Relaxed structures: CaMgYWO6

In CaMgYWO6, every Ca atom was replaced by Sr or Ba. Each began in the structure of CaMgYWO6, and the atoms and the lattice relaxed within its symmetry.

CaMgYWO6 (Cm), relaxed in TM (VASP):
{"group": "Cm", "cell": {"a": 9.478, "b": 5.818, "c": 5.475, "beta": 123.7}, "sites": [["Ca", "2a", 0.251, 0.5, 0.2855], ["Mg", "2a", 0.2508, 0, 0.697], ["O", "2a", 0.2264, 0.5, 0.8482], ["O", "2a", 0.2779, 0, 0.1054], ["O", "4b", 0.0763, 0.2412, 0.3626], ["O", "4b", 0.4183, 0.2258, 0.6677], ["W", "2a", 0.0006, 0.5, 0.502], ["Y", "2a", 0.0042, 0, 0.0013]]}

CaMgYWO6 (Cm), relaxed in vdW-DF-C09 (SIESTA):
{"group": "Cm", "cell": {"a": 9.496, "b": 5.757, "c": 5.5, "beta": 123.91}, "sites": [["Ca", "2a", 0.2518, 0.5, 0.2843], ["Mg", "2a", 0.2502, 0, 0.7009], ["O", "2a", 0.2275, 0.5, 0.8516], ["O", "2a", 0.2762, 0, 0.1109], ["O", "4b", 0.0763, 0.2454, 0.3593], ["O", "4b", 0.4195, 0.2282, 0.6658], ["W", "2a", 0.0002, 0.5, 0.5014], ["Y", "2a", 0.0026, 0, 0.0007]]}

SrMgYWO6 (Cm), relaxed in PBEsol (our DFT code):
{"group": "Cm", "cell": {"a": 9.512, "b": 5.829, "c": 5.549, "beta": 124.25}, "sites": [["Mg", "2a", 0.2503, 0, 0.7], ["O", "2a", 0.229, 0.5, 0.826], ["O", "2a", 0.2766, 0, 0.1107], ["O", "4b", 0.0677, 0.2378, 0.361], ["O", "4b", 0.4264, 0.2197, 0.6811], ["Sr", "2a", 0.2525, 0.5, 0.2744], ["W", "2a", 0.4991, 0, 0.5014], ["Y", "2a", 0.0044, 0, 0.0034]]}

SrMgYWO6 (Cm), relaxed in TM (VASP):
{"group": "Cm", "cell": {"a": 9.531, "b": 5.887, "c": 5.57, "beta": 124.28}, "sites": [["Mg", "2a", 0.2499, 0, 0.6983], ["O", "2a", 0.2291, 0.5, 0.8223], ["O", "2a", 0.2768, 0, 0.1059], ["O", "4b", 0.0675, 0.2335, 0.3632], ["O", "4b", 0.426, 0.2183, 0.684], ["Sr", "2a", 0.2522, 0.5, 0.2733], ["W", "2a", 0.499, 0, 0.5016], ["Y", "2a", 0.0061, 0, 0.0042]]}

SrMgYWO6 (Cm), relaxed in HSE06 (our DFT code):
{"group": "Cm", "cell": {"a": 9.52, "b": 5.89, "c": 5.526, "beta": 124.28}, "sites": [["Mg", "2a", 0.25, 0, 0.6952], ["O", "2a", 0.2256, 0.5, 0.8212], ["O", "2a", 0.2808, 0, 0.1138], ["O", "4b", 0.0686, 0.2346, 0.3619], ["O", "4b", 0.4262, 0.2188, 0.6813], ["Sr", "2a", 0.2494, 0.5, 0.2756], ["W", "2a", 0.4991, 0, 0.5024], ["Y", "2a", 0.0055, 0, 0.0054]]}

SrMgYWO6 (Cm), relaxed in vdW-DF-C09 (SIESTA):
{"group": "Cm", "cell": {"a": 9.564, "b": 5.818, "c": 5.601, "beta": 124.44}, "sites": [["Mg", "2a", 0.2498, 0, 0.7026], ["O", "2a", 0.2304, 0.5, 0.8252], ["O", "2a", 0.275, 0, 0.1124], ["O", "4b", 0.0666, 0.238, 0.3591], ["O", "4b", 0.4273, 0.2206, 0.6823], ["Sr", "2a", 0.2532, 0.5, 0.272], ["W", "2a", 0.4992, 0, 0.5017], ["Y", "2a", 0.0045, 0, 0.0032]]}

BaMgYWO6 (Cm), relaxed in PBEsol (our DFT code):
{"group": "Cm", "cell": {"a": 9.581, "b": 5.916, "c": 5.625, "beta": 124.66}, "sites": [["Ba", "2a", 0.251, 0.5, 0.2634], ["Mg", "2a", 0.2498, 0, 0.7007], ["O", "2a", 0.2304, 0.5, 0.8008], ["O", "2a", 0.2767, 0, 0.1117], ["O", "4b", 0.0598, 0.2306, 0.3623], ["O", "4b", 0.4348, 0.2122, 0.6966], ["W", "2a", 0.4971, 0, 0.4996], ["Y", "2a", 0.0058, 0, 0.006]]}

BaMgYWO6 (Cm), relaxed in HSE06 (our DFT code):
{"group": "Cm", "cell": {"a": 9.579, "b": 5.988, "c": 5.609, "beta": 124.63}, "sites": [["Ba", "2a", 0.2477, 0.5, 0.2652], ["Mg", "2a", 0.2487, 0, 0.6936], ["O", "2a", 0.2271, 0.5, 0.797], ["O", "2a", 0.2814, 0, 0.1175], ["O", "4b", 0.0617, 0.2275, 0.3633], ["O", "4b", 0.4344, 0.2115, 0.6958], ["W", "2a", 0.497, 0, 0.5005], ["Y", "2a", 0.0059, 0, 0.008]]}

BaMgYWO6 (Cm), relaxed in vdW-DF-C09 (SIESTA):
{"group": "Cm", "cell": {"a": 9.643, "b": 5.912, "c": 5.672, "beta": 124.81}, "sites": [["Ba", "2a", 0.2514, 0.5, 0.2611], ["Mg", "2a", 0.2498, 0, 0.7042], ["O", "2a", 0.2318, 0.5, 0.7996], ["O", "2a", 0.2749, 0, 0.1127], ["O", "4b", 0.0583, 0.2309, 0.3601], ["O", "4b", 0.4361, 0.213, 0.6983], ["W", "2a", 0.4975, 0, 0.5], ["Y", "2a", 0.006, 0, 0.0057]]}

SrMgYWO6 (Cm), held on the lattice of CaMgYWO6, relaxed in r2SCAN (our DFT code):
{"group": "Cm", "cell": {"a": 9.483, "b": 5.813, "c": 5.448, "beta": 123.71}, "sites": [["Mg", "2a", 0.2504, 0, 0.6987], ["O", "2a", 0.2275, 0.5, 0.8228], ["O", "2a", 0.2785, 0, 0.1084], ["O", "4b", 0.0692, 0.2341, 0.364], ["O", "4b", 0.4241, 0.2185, 0.6811], ["Sr", "2a", 0.2511, 0.5, 0.2752], ["W", "2a", 0.4998, 0, 0.5018], ["Y", "2a", 0.006, 0, 0.003]]}

SrMgYWO6 (Cm), held on the lattice of CaMgYWO6, relaxed in PBEsol (our DFT code):
{"group": "Cm", "cell": {"a": 9.453, "b": 5.774, "c": 5.445, "beta": 123.72}, "sites": [["Mg", "2a", 0.2505, 0, 0.7012], ["O", "2a", 0.2295, 0.5, 0.8258], ["O", "2a", 0.2763, 0, 0.1083], ["O", "4b", 0.0688, 0.2362, 0.3624], ["O", "4b", 0.4245, 0.2195, 0.6809], ["Sr", "2a", 0.2521, 0.5, 0.2748], ["W", "2a", 0.4996, 0, 0.5011], ["Y", "2a", 0.0053, 0, 0.0023]]}

SrMgYWO6 (Cm), held on the lattice of CaMgYWO6, relaxed in TM (VASP):
{"group": "Cm", "cell": {"a": 9.477, "b": 5.821, "c": 5.473, "beta": 123.68}, "sites": [["Mg", "2a", 0.2501, 0, 0.6996], ["O", "2a", 0.2296, 0.5, 0.822], ["O", "2a", 0.2765, 0, 0.1042], ["O", "4b", 0.0684, 0.2321, 0.3646], ["O", "4b", 0.424, 0.2183, 0.6835], ["Sr", "2a", 0.2522, 0.5, 0.2739], ["W", "2a", 0.4998, 0, 0.5015], ["Y", "2a", 0.0069, 0, 0.0027]]}

SrMgYWO6 (Cm), held on the lattice of CaMgYWO6, relaxed in HSE06 (our DFT code):
{"group": "Cm", "cell": {"a": 9.476, "b": 5.82, "c": 5.427, "beta": 123.74}, "sites": [["Mg", "2a", 0.2504, 0, 0.6975], ["O", "2a", 0.2258, 0.5, 0.8209], ["O", "2a", 0.2804, 0, 0.1111], ["O", "4b", 0.0696, 0.2335, 0.3631], ["O", "4b", 0.4242, 0.2192, 0.6805], ["Sr", "2a", 0.2492, 0.5, 0.276], ["W", "2a", 0.5, 0, 0.5028], ["Y", "2a", 0.0068, 0, 0.0044]]}

SrMgYWO6 (Cm), held on the lattice of CaMgYWO6, relaxed in vdW-DF-C09 (SIESTA):
{"group": "Cm", "cell": {"a": 9.497, "b": 5.757, "c": 5.5, "beta": 123.9}, "sites": [["Mg", "2a", 0.2499, 0, 0.7039], ["O", "2a", 0.231, 0.5, 0.825], ["O", "2a", 0.2748, 0, 0.1099], ["O", "4b", 0.0678, 0.2362, 0.3606], ["O", "4b", 0.4254, 0.2205, 0.682], ["Sr", "2a", 0.2529, 0.5, 0.2723], ["W", "2a", 0.4996, 0, 0.5014], ["Y", "2a", 0.0054, 0, 0.0022]]}
